Relaxed structures: Ga5AlP4As2

In Ga5AlP4As2, one Ga atom in 15 (site 3 of 5) was replaced by Zn, Hg or Pb. All runs used one cell of 36 atoms, in which the atoms and the lattice relaxed.

Zn substituting for Ga (site 3 of 5) in Ga5AlP4As2 (P3m1), 1 in 15, relaxed in PBE (VASP):
{"group": "P31m", "cell": {"a": 6.837, "c": 19.581}, "sites": [["Al", "3c", 0, 0.6664, 0.2281], ["As", "1a", 0, 0, 0.3903], ["As", "2b", "1/3", "2/3", 0.3906], ["As", "3c", 0, 0.6658, 0.6125], ["Ga", "1a", 0, 0, 0.897], ["Ga", "2b", "1/3", "2/3", 0.7719], ["Ga", "2b", "1/3", "2/3", 0.8992], ["Ga", "3c", 0, 0.3325, 0.5645], ["Ga", "3c", 0, 0.333, 0.4378], ["Ga", "3c", 0, 0.6662, 0.0986], ["P", "1a", 0, 0, 0.2692], ["P", "2b", "1/3", "2/3", 0.2696], ["P", "3c", 0, 0.3326, 0.9419], ["P", "3c", 0, 0.3328, 0.0554], ["P", "3c", 0, 0.6666, 0.732], ["Zn", "1a", 0, 0, 0.7688]]}

Hg substituting for Ga (site 3 of 5) in Ga5AlP4As2 (P3m1), 1 in 15, relaxed in PBE (VASP):
{"group": "P31m", "cell": {"a": 6.865, "c": 19.687}, "sites": [["Al", "3c", 0, 0.6664, 0.2285], ["As", "1a", 0, 0, 0.3892], ["As", "2b", "1/3", "2/3", 0.3901], ["As", "3c", 0, 0.6639, 0.6105], ["Ga", "1a", 0, 0, 0.9061], ["Ga", "2b", "1/3", "2/3", 0.7711], ["Ga", "2b", "1/3", "2/3", 0.8988], ["Ga", "3c", 0, 0.3317, 0.5627], ["Ga", "3c", 0, 0.3322, 0.4365], ["Ga", "3c", 0, 0.6669, 0.0997], ["Hg", "1a", 0, 0, 0.7756], ["P", "1a", 0, 0, 0.2689], ["P", "2b", "1/3", "2/3", 0.2696], ["P", "3c", 0, 0.3342, 0.0567], ["P", "3c", 0, 0.3348, 0.9437], ["P", "3c", 0, 0.6518, 0.7287]]}

Pb substituting for Ga (site 3 of 5) in Ga5AlP4As2 (P3m1), 1 in 15, relaxed in PBE (VASP):
{"group": "P31m", "cell": {"a": 6.89, "c": 19.821}, "sites": [["Al", "3c", 0, 0.3332, 0.7711], ["As", "1a", 0, 0, 0.6111], ["As", "2b", "1/3", "2/3", 0.6107], ["As", "3c", 0, 0.3352, 0.3933], ["Ga", "1a", 0, 0, 0.0817], ["Ga", "2b", "1/3", "2/3", 0.1006], ["Ga", "2b", "1/3", "2/3", 0.2275], ["Ga", "3c", 0, 0.3326, 0.8989], ["Ga", "3c", 0, 0.6674, 0.4397], ["Ga", "3c", 0, 0.6674, 0.5648], ["P", "1a", 0, 0, 0.7312], ["P", "2b", "1/3", "2/3", 0.7311], ["P", "3c", 0, 0.3548, 0.274], ["P", "3c", 0, 0.661, 0.0548], ["P", "3c", 0, 0.665, 0.9422], ["Pb", "1a", 0, 0, 0.22]]}
